Relaxed structures: Pb2MnHgO4

Hydrostatic pressure was applied to Pb2MnHgO4. The atoms and the lattice relaxed at each pressure.

Pb2MnHgO4 (P4/mmm), spin-polarized, unstable to distortion according to a learned potential, relaxed in PBE (VASP):
{"group": "P4/mmm", "cell": {"a": 3.762, "c": 10.306}, "sites": [["Hg", "1a", 0, 0, 0], ["Mn", "1b", 0, 0, 0.5], ["O", "2e", 0, 0.5, 0.5], ["O", "2g", 0, 0, 0.3128], ["Pb", "2h", 0.5, 0.5, 0.3103]]}

Pb2MnHgO4 (P4/mmm), at 2.5 GPa, spin-polarized, relaxed in PBE (VASP):
{"group": "P4/mmm", "cell": {"a": 3.729, "c": 9.614}, "sites": [["Hg", "1a", 0, 0, 0], ["Mn", "1b", 0, 0, 0.5], ["O", "2e", 0, 0.5, 0.5], ["O", "2g", 0, 0, 0.2996], ["Pb", "2h", 0.5, 0.5, 0.2948]]}

Pb2MnHgO4 (P4/mmm), at 5 GPa, spin-polarized, relaxed in PBE (VASP):
{"group": "P4/mmm", "cell": {"a": 3.7, "c": 9.337}, "sites": [["Hg", "1a", 0, 0, 0], ["Mn", "1b", 0, 0, 0.5], ["O", "2e", 0, 0.5, 0.5], ["O", "2g", 0, 0, 0.2941], ["Pb", "2h", 0.5, 0.5, 0.2874]]}

Pb2MnHgO4 (P4/mmm), at 7.5 GPa, spin-polarized, relaxed in PBE (VASP):
{"group": "P4/mmm", "cell": {"a": 3.675, "c": 9.159}, "sites": [["Hg", "1a", 0, 0, 0], ["Mn", "1b", 0, 0, 0.5], ["O", "2e", 0, 0.5, 0.5], ["O", "2g", 0, 0, 0.2906], ["Pb", "2h", 0.5, 0.5, 0.2822]]}
